Relaxed structures: WMo3N4

The Mo and W atoms of WMo3N4 were arranged in different patterns on the sites that they share. All patterns used one cell of 16 atoms with 8 of these sites, and the atoms and the lattice relaxed.

WMo3N4 (P-6m2), relaxed in LDA (VASP):
{"group": "P-6m2", "cell": {"a": 2.822, "c": 22.588}, "sites": [["Mo", "1a", 0, 0, 0], ["Mo", "1b", 0, 0, 0.5], ["Mo", "2g", 0, 0, 0.1244], ["Mo", "2g", 0, 0, 0.2486], ["N", "2h", "1/3", "2/3", 0.1884], ["N", "2h", "1/3", "2/3", 0.31], ["N", "2i", "2/3", "1/3", 0.0603], ["N", "2i", "2/3", "1/3", 0.4386], ["W", "2g", 0, 0, 0.3744]]}

WMo3N4 (P3m1), P3m1 order with 6% unlike pairs, relaxed in LDA (VASP):
{"group": "P3m1", "cell": {"a": 2.824, "c": 22.58}, "sites": [["Mo", "1a", 0, 0, 0.0019], ["Mo", "1a", 0, 0, 0.1259], ["Mo", "1a", 0, 0, 0.2503], ["Mo", "1a", 0, 0, 0.3747], ["Mo", "1a", 0, 0, 0.4991], ["Mo", "1a", 0, 0, 0.6233], ["N", "1b", "1/3", "2/3", 0.3144], ["N", "1b", "1/3", "2/3", 0.435], ["N", "1b", "1/3", "2/3", 0.8153], ["N", "1b", "1/3", "2/3", 0.9358], ["N", "1c", "2/3", "1/3", 0.0653], ["N", "1c", "2/3", "1/3", 0.1861], ["N", "1c", "2/3", "1/3", 0.5632], ["N", "1c", "2/3", "1/3", 0.685], ["W", "1a", 0, 0, 0.7488], ["W", "1a", 0, 0, 0.876]]}
